Relaxed structures: Lu2TaNbO8

One point defect at a time was put into Lu2TaNbO8: Lu vacancy (site 1 of 2); Lu vacancy (site 2 of 2). The perfect cell has 24 atoms. Its lattice was held, and the atoms relaxed.

A neutral Lu vacancy (site 1 of 2) in Lu2TaNbO8 (P2), 24-atom cell, spin-polarized, relaxed in r2SCAN (VASP):
23
Lattice="4.5393 0 5.2158 -5.0652 5.3856 0.0112 -5.0652 -5.3856 0.0112" pbc="T T T"
Ta -7.598 1.476 0.017
Ta -2.533 1.755 0.006
Lu -5.125 4.123 0.026
O -1.586 0.255 0.719
O -6.329 0.406 0.837
O -3.747 -2.967 1.204
O -6.603 -2.293 1.24
O -3.952 2.358 1.241
O -1.587 -2.404 1.409
O -3.879 4.995 1.652
O -4.067 -0.456 1.874
Nb -2.765 3.865 2.511
Lu -5.328 1.27 2.625
Nb -2.826 -1.521 2.727
O -6.59 -0.456 3.375
O -1.712 -0.39 3.586
O -4.004 2.981 3.829
O -1.639 -3.027 3.997
O -4.054 -2.293 4.009
O -1.844 2.418 4.034
O -4.328 0.406 4.412
O 1.06 0.255 4.508
Lu -0.466 -1.263 5.212

A neutral Lu vacancy (site 1 of 2) in Lu2TaNbO8 (P2), 24-atom cell, spin-polarized, relaxed in PBEsol (VASP):
23
Lattice="4.5138 0 5.1777 -5.0519 5.3569 0.0243 -5.0519 -5.3569 0.0243" pbc="T T T"
Ta -7.578 1.573 0.036
Ta -2.526 1.718 0.012
Lu -5.08 4.078 0.03
O -1.593 0.191 0.727
O -6.358 0.394 0.849
O -3.765 -2.86 1.149
O -3.938 2.338 1.214
O -6.612 -2.317 1.293
O -1.459 -2.403 1.476
O -3.89 4.959 1.684
O -4.055 -0.407 1.871
Lu -5.321 1.285 2.625
Nb -2.785 3.815 2.562
Nb -2.805 -1.542 2.664
O -6.587 -0.407 3.38
O -1.7 -0.398 3.543
O 0.921 -2.403 3.726
O -1.652 -3.018 4.012
O -4.03 -2.317 3.958
O -1.825 2.497 4.077
O -4.284 0.394 4.402
O 1.055 0.191 4.475
Lu -0.51 -1.279 5.196

A neutral Lu vacancy (site 2 of 2) in Lu2TaNbO8 (P2), 24-atom cell, spin-polarized, relaxed in r2SCAN (VASP):
23
Lattice="4.5393 0 5.2158 -5.0652 5.3856 0.0112 -5.0652 -5.3856 0.0112" pbc="T T T"
Lu -5.065 4.113 0.011
Ta -7.636 1.553 0.133
O -1.269 0.451 0.752
O -6.582 0.365 1.056
O -3.84 2.365 1.152
O -3.823 -3.074 1.382
O -1.406 -2.364 1.379
O -1.703 2.935 1.439
O 0.967 -0.416 1.768
O -3.751 -0.258 1.912
Nb -2.796 -1.731 2.619
Lu -5.271 1.27 2.62
Lu -0.32 1.27 2.619
Nb -2.796 4.006 2.619
O -1.84 -0.258 3.326
O -6.558 -0.416 3.47
O -3.888 2.935 3.799
O -1.768 -3.074 3.856
O -4.185 -2.364 3.859
O -1.752 2.365 4.086
O 0.99 0.365 4.182
O -4.323 0.451 4.486
Ta 2.045 1.553 5.106
